Trigonal GeSi12C from first principles

The starting structure is that of Si (Fd-3m), with 1/14 of the Si replaced by Ge and 1/14 of the Si replaced by C in one ordered arrangement.

How was it computed?
We optimised the atoms and lattice with plane-wave r2SCAN in VASP, keeping the symmetry. For comparison we relaxed it with the machine-learned potential MACE-MPA-0.

Computing times, on virtual CPUs of a shared Intel Xeon server
Method | k-points | One run
r2SCAN (VASP) | 10×10×10 | 4.9 min on 12 CPUs
SCAN+rVV10 (VASP) | 10×10×10 | 5.3 min on 8 CPUs
MACE-MPA-0 | n/a | under 1 s on 1 CPU
One run is the wall time to compute the 14-atom cell from scratch, at fixed geometry with those k-points, plus any analysis of its bands, orbitals and charges, which differs between methods.

The formation energy's elemental references include diamond-cubic C. The density of states is a broadened average over interpolated bands, and can be 20% or more from the value at the Fermi level itself.

What does the calculation predict?
Method | Formation energy (eV/atom) | Volume per atom (Å³) | Bulk modulus (GPa) | Density of states within 0.4 eV of E_F (states/eV per atom)
r2SCAN | 0.149 | 18.91 | n/a | 0.04
MACE-MPA-0 | 0.141 | 19.29 | 88 | n/a

It has no band gap in r2SCAN.

What is known of its stability?
At 0 K, MACE-MPA-0 finds no imaginary vibration in a supercell of 56 atoms. In r2SCAN it is unstable against its elements.

Where are the atoms?
data_GeSi12C
_symmetry_space_group_name_H-M 'R3m'
_symmetry_Int_Tables_number 160
_cell_length_a 3.764
_cell_length_b 3.764
_cell_length_c 64.736
_cell_angle_alpha 90
_cell_angle_beta 90
_cell_angle_gamma 120
loop_
_atom_site_label
_atom_site_fract_x
_atom_site_fract_y
_atom_site_fract_z
C1 0 0 0.0727
Si1 0 0 0.6458
Si2 0 0 0.2495
Si3 0 0 0.9287
Si4 0 0 0.5338
Si5 0 0 0.2132
Si6 0 0 0.8182
Si7 0 0 0.4975
Si8 0 0 0.1023
Si9 0 0 0.782
Si10 0 0 0.3974
Si11 0 0 0.682
Si12 0 0 0.3612
Ge1 0 0 0.9657